Tetragonal MnFe4B2Si from first principles

The starting structure is Materials Project mp-1105397.

Method
VASP relaxed the atoms and the lattice in PBE, with PBE PAW potentials (B, Si, Mn_pv, Fe_pv), a 520 eV cutoff, Gaussian smearing of 0.1 eV and 7×7×7 k-points along the computed cell's own vectors. The spins are collinear and spin–orbit coupling is left out, so no moment has an orbital part. An atom's moment is the part within a sphere round it, so the atoms' moments needn't add up to the cell's. In a test, such moments on V to Ni lay typically 0.2 to 0.4 μB from measured ordered moments. In a test, a search of spin orders like the one below ended with antiparallel spins for three in four known antiferromagnets, and with parallel ones for seven in eight ferromagnets.

Computing times, on virtual CPUs of a shared Intel Xeon server
Method | k-points | Work | Runs | Total CPU time
PBE (VASP) | 7×7×7 | 1 cell of 16 atoms, relaxed | 4 | 24 h
A total includes any relaxation, mostly from another method's geometry, and further runs for band edges, spin states, other properties or references, whose cells and meshes can differ.

The PBE formation energy is against the pure elements, each relaxed by the same method, and has no fitted corrections. In a test on known compounds, such values lay typically 0.05 eV per atom from measured enthalpies, and over 0.18 in one case of ten. It doesn't show whether the crystal is stable against other compounds.

Structure
The crystal is tetragonal, I4/mcm (No. 140), with a = 5.524 Å, c = 10.272 Å. These and the sites are of the conventional cell, and the computed one has 16 atoms.

Element | Site | Position | Spin moment in PBE (μB)
B | 8h | 0.1194, 0.3806, 0 | −0.11
Si | 4a | 0, 0, 1/4 | −0.08
Mn | 4c | 0, 0, 0 | 2.15
Fe | 16l | 0.3321, 0.1679, 0.1361 | 1.69

Results
Property | Method and value
Net spin moment of the 16-atom cell | PBE gives 16.87 μB
Formation energy | PBE gives −0.368 eV/atom
Volume | PBE gives 9.79 Å³ per atom

In PBE the state given has parallel spins, and no gap or one of under 0.1 eV. Its spins started with sizes of 4 μB on Mn and 3 μB on Fe. The crystal was first relaxed from a start with parallel spins, and two other patterns of signs were then tried at that geometry. The first state is the one given. The nearest other had antiparallel spins that don't cancel, with a net moment of 4.12 μB for this cell, and lay 78 meV per atom of Fe or Mn above it. An order that wasn't tried may lie lower. The relaxation kept the symmetry of the atoms and their starting spins. Any distortions of under 0.02 Å were then averaged out.

Experiment
The measured lattice constant a is 5.5689 Å at 295 K (McGuire et al., 2015), while PBE gives 5.524 Å. The measured lattice constant c is 10.3582 Å at 295 K (McGuire et al., 2015), while PBE gives 10.272 Å. The measured saturation moment per atom is 1.065 μB at 5 K (McGuire et al., 2015; it includes the orbital moment), while PBE gives 1.05 μB.